Relaxed structures: SnO2

Films of SnO2 were cut with (100) or (110) faces. Each has the bulk's composition, and bare surfaces. The in-plane lattice was held at the bulk's, and all atoms relaxed.

The (100) surface of SnO2 (I-4), 10.0 Å film, relaxed in PBE (GPAW):
24
Lattice="10.0395 0 0 0 5.7885 0 0 0 22.7993" pbc="T T F"
O 8.024 1.921 8.606
O 7.033 4.815 8.608
O 1.867 0.907 9.001
O 3.153 3.801 9.002
Sn 6.884 0.697 9.66
O 4.902 0.884 9.667
Sn 3.333 2.013 9.749
Sn 8.175 3.591 9.659
O 0.117 3.777 9.665
Sn 1.687 4.907 9.749
O 7.166 2.262 11.091
O 7.896 5.157 11.091
O 2.874 2.262 11.708
O 2.144 5.157 11.709
Sn 6.707 2.013 13.05
Sn 8.353 4.907 13.05
Sn 3.155 0.697 13.14
O 5.137 0.884 13.132
Sn 1.865 3.591 13.14
O 9.922 3.777 13.135
O 8.172 0.907 13.799
O 6.887 3.801 13.798
O 2.016 1.921 14.193
O 3.006 4.815 14.192
